Relaxed structures: BaCaZnS3

In BaCaZnS3, a fraction x of the Zn atoms was replaced by Cd. Every composition used one cell of 12 atoms with 2 of these sites, and the atoms and the lattice relaxed.

Ba2Ca2ZnCdS6 (Amm2), relaxed in PBEsol (our DFT code):
{"group": "Amm2", "cell": {"a": 10.483, "b": 4.093, "c": 13.589}, "sites": [["Ba", "2a", 0, 0, 0.7481], ["Ba", "2b", 0.5, 0, 0.2494], ["Ca", "4c", 0.2469, 0, 0.0003], ["Cd", "2b", 0.5, 0, 0.5292], ["S", "2a", 0, 0, 0.0682], ["S", "2b", 0.5, 0, 0.9205], ["S", "4c", 0.1769, 0, 0.3689], ["S", "4c", 0.3114, 0, 0.6388], ["Zn", "2a", 0, 0, 0.4687]]}

Ba2Ca2ZnCdS6 (Amm2), relaxed in mBEEF (VASP):
{"group": "Amm2", "cell": {"a": 10.852, "b": 4.163, "c": 13.949}, "sites": [["Ba", "2a", 0, 0, 0.7513], ["Ba", "2b", 0.5, 0, 0.2465], ["Ca", "4c", 0.2464, 0, 0.0006], ["Cd", "2b", 0.5, 0, 0.5263], ["S", "2a", 0, 0, 0.0691], ["S", "2b", 0.5, 0, 0.9198], ["S", "4c", 0.1713, 0, 0.3729], ["S", "4c", 0.3174, 0, 0.6347], ["Zn", "2a", 0, 0, 0.4708]]}

BaCaCdS3 (Cmcm), relaxed in PBEsol (our DFT code):
{"group": "Cmcm", "cell": {"a": 4.16, "b": 13.708, "c": 10.484}, "sites": [["Ba", "4c", 0, 0.2484, 0.75], ["Ca", "4a", 0, 0, 0], ["Cd", "4c", 0, 0.4742, 0.25], ["S", "4c", 0, 0.0805, 0.25], ["S", "8f", 0, 0.3645, 0.0624]]}
